Crystal record: BaYS2F (P4/mmm)

BaYS2F was modelled from BaYSe2F (P4/mmm) by replacing Se by S.

We optimised the atoms and lattice with plane-wave r2SCAN in VASP, keeping the symmetry. We then ran the hybrid HSE06 (VASP) on the result. For comparison we relaxed it with PBEsol (Quantum ESPRESSO).

Computing times, on virtual CPUs of a shared Intel Xeon server
Method | k-points | One run
r2SCAN (VASP) | 5×5×6 | not given
PBEsol (Quantum ESPRESSO) | 5×5×6 | 2.1 min on 1 CPU
GLLB-SC (GPAW) | 5×5×6 | not given
rMGGAC (VASP) | 5×5×6 | not given
PBEsol0 (VASP) | 3×3×4 | not given
HSE06 (VASP) | 3×3×4 | not given
One run is the wall time to compute the 5-atom cell from scratch, at fixed geometry with those k-points, plus any analysis of its bands, orbitals and charges, which differs between methods. Semilocal runs correct the energies, forces and stresses of HSE06 (VASP) for a coarse k-mesh, and a single run's time leaves them out.

The formation energy's elemental references include the S8 molecule. The HSE06 k-mesh is coarse, which can put its gap about 0.05 eV off.

data_BaYS2F
_symmetry_space_group_name_H-M 'P4/mmm'
_symmetry_Int_Tables_number 123
_cell_length_a 5.344
_cell_length_b 5.344
_cell_length_c 4.343
_cell_angle_alpha 90
_cell_angle_beta 90
_cell_angle_gamma 90
loop_
_atom_site_label
_atom_site_fract_x
_atom_site_fract_y
_atom_site_fract_z
F1 0.5 0.5 0
S1 0 0.5 0.5
Y1 0.5 0.5 0.5
Ba1 0 0 0

Property | Method and value
Band gap (eV) | r2SCAN gives 2.36, HSE06 gives 2.88, PBEsol gives 1.80
Formation energy (eV/atom) | r2SCAN gives −2.992, PBEsol gives −2.686
Volume per atom (Å³) | r2SCAN gives 24.81, PBEsol gives 24.12
Bulk modulus (GPa) | PBEsol gives 68
Harmonic-mean electron mass (m_e) | r2SCAN gives 0.387, HSE06 gives 0.375, PBEsol gives 0.351
Harmonic-mean hole mass (m_e) | r2SCAN gives 0.59, HSE06 gives 0.55, PBEsol gives 0.54

In r2SCAN the gap is indirect; the valence edge is mainly S p; the conduction edge is mainly Y d. GLLB-SC in the program GPAW disagrees on the band gap, giving 4.01 eV.

At 0 K, PBEsol finds it unstable, with imaginary vibration at the zone centre (down to 43i cm⁻¹).